Monoclinic NbWMoS6 from first principles

The starting structure is that of MoS2 (R3m), with 1/3 of the Mo replaced by W and 1/3 of the Mo replaced by Nb in one ordered arrangement.

We optimised the atoms and lattice with plane-wave PBE+D3(BJ) in GPAW, keeping the symmetry.

Computing times, on virtual CPUs of a shared server
Method | k-points | One run
PBE+D3(BJ) (GPAW) | 9×9×9 | 11 min on 8 CPUs
One run is the wall time to compute the 9-atom cell from scratch, at fixed geometry with those k-points, plus any analysis of its bands, orbitals and charges, which differs between methods.

The density of states is a broadened average over interpolated bands, and can be 20% or more from the value at the Fermi level itself. The formation energy's elemental references include the S8 molecule.

The crystal is monoclinic, Cm (No. 8), with a = 11.886 Å, b = 3.211 Å, c = 9.470 Å, β = 119.4°. Its sites are S 2a (0.2273, 0, 0.188), 2a (0.9890, 0, 0.246), 2a (0.8970, 0, 0.531), 2a (0.6629, 0, 0.590), 2a (0.5621, 0, 0.861), 2a (0.3275, 0, 0.919); Nb 2a (0.6642, 0, 0.330); Mo 2a (0.9987, 0, 0.998); W 2a (0.3353, 0, 0.671).

Method | Formation energy (eV/atom) | Volume per atom (Å³) | Density of states at E_F (states/eV per atom)
PBE+D3(BJ) | −1.060 | 17.49 | 0.34

It has no band gap in PBE+D3(BJ), and the states at the Fermi level are mainly Nb d, S p and W d.